Relaxed structures: YNi2Cu

Films of YNi2Cu with (11-20) faces were cut to different thicknesses. Each has the bulk's composition, and bare surfaces. Indices refer to the conventional cell of the ordered crystal (R-3m). The in-plane lattice was held at the bulk's, and all atoms relaxed.

YNi2Cu (R-3m), relaxed in PBEsol (VASP):
{"group": "R-3m", "cell": {"a": 4.035, "c": 13.244}, "sites": [["Cu", "3b", 0, 0, 0.5], ["Ni", "6c", 0, 0, 0.1997], ["Y", "3a", 0, 0, 0]]}

The (11-20) surface of YNi2Cu (R-3m), 4.0 Å film, relaxed in r2SCAN (VASP):
8
Lattice="6.4775 -0.0297 0 -1.3803 4.8597 0 0 0 15.0174" pbc="T T F"
Cu -0.69 2.43 6.397
Ni 4.347 0.466 6.585
Ni 0.75 4.364 6.585
Y 2.549 2.415 6.686
Y 0 0 8.331
Ni 4.679 1.919 8.432
Ni 0.418 2.911 8.432
Cu 3.239 -0.015 8.621

The (11-20) surface of YNi2Cu (R-3m), 4.0 Å film, relaxed in PBEsol (VASP):
8
Lattice="6.4183 0 0 -1.3456 4.8068 0 0 0 15.0174" pbc="T T F"
Cu -0.673 2.403 6.404
Ni 4.335 0.454 6.587
Ni 0.738 4.353 6.587
Y 2.536 2.403 6.685
Y 0 0 8.332
Ni 4.62 1.949 8.431
Ni 0.453 2.858 8.431
Cu 3.209 0 8.613

The (11-20) surface of YNi2Cu (R-3m), 6.1 Å film, relaxed in r2SCAN (VASP):
12
Lattice="6.4775 -0.0297 0 -1.3803 4.8597 0 0 0 17.0348" pbc="T T F"
Ni 4.365 0.482 6.535
Cu -0.69 2.43 6.48
Ni 0.732 4.348 6.535
Y 2.549 2.415 6.634
Y 0 0 8.517
Cu 3.239 -0.015 8.517
Ni 4.621 1.979 8.517
Ni 0.476 2.851 8.517
Y 2.549 2.415 10.401
Ni 4.365 0.482 10.5
Ni 0.732 4.348 10.5
Cu -0.69 2.43 10.555

The (11-20) surface of YNi2Cu (R-3m), 6.1 Å film, relaxed in PBEsol (VASP):
12
Lattice="6.4183 0 0 -1.3456 4.8068 0 0 0 17.0348" pbc="T T F"
Ni 4.35 0.471 6.546
Cu -0.673 2.403 6.481
Ni 0.723 4.336 6.546
Y 2.536 2.403 6.649
Y 0 0 8.517
Cu 3.209 0 8.517
Ni 4.578 1.988 8.517
Ni 0.495 2.818 8.517
Y 2.536 2.403 10.386
Ni 4.35 0.471 10.489
Ni 0.723 4.336 10.489
Cu -0.673 2.403 10.554

The (11-20) surface of YNi2Cu (R-3m), 8.1 Å film, relaxed in r2SCAN (VASP):
16
Lattice="6.4775 -0.0297 0 -1.3803 4.8597 0 0 0 19.0522" pbc="T T F"
Ni 4.347 0.488 6.534
Cu -0.69 2.43 6.479
Ni 0.75 4.342 6.534
Y 2.549 2.415 6.655
Y 0 0 8.485
Cu 3.239 -0.015 8.54
Ni 4.625 1.929 8.496
Ni 0.472 2.901 8.496
Cu -0.69 2.43 10.512
Ni 4.401 0.456 10.556
Y 2.549 2.415 10.567
Ni 0.696 4.374 10.556
Y 0 0 12.397
Ni 4.679 1.897 12.518
Ni 0.418 2.933 12.518
Cu 3.239 -0.015 12.573

The (11-20) surface of YNi2Cu (R-3m), 8.1 Å film, relaxed in PBEsol (VASP):
16
Lattice="6.4183 0 0 -1.3456 4.8068 0 0 0 19.0522" pbc="T T F"
Ni 4.33 0.48 6.545
Cu -0.673 2.403 6.485
Ni 0.742 4.327 6.545
Y 2.536 2.403 6.673
Y 0 0 8.49
Cu 3.209 0 8.542
Ni 4.582 1.944 8.501
Ni 0.491 2.863 8.501
Cu -0.673 2.403 10.51
Ni 4.373 0.46 10.551
Y 2.536 2.403 10.562
Ni 0.7 4.347 10.551
Y 0 0 12.379
Ni 4.624 1.924 12.507
Ni 0.449 2.883 12.507
Cu 3.209 0 12.567
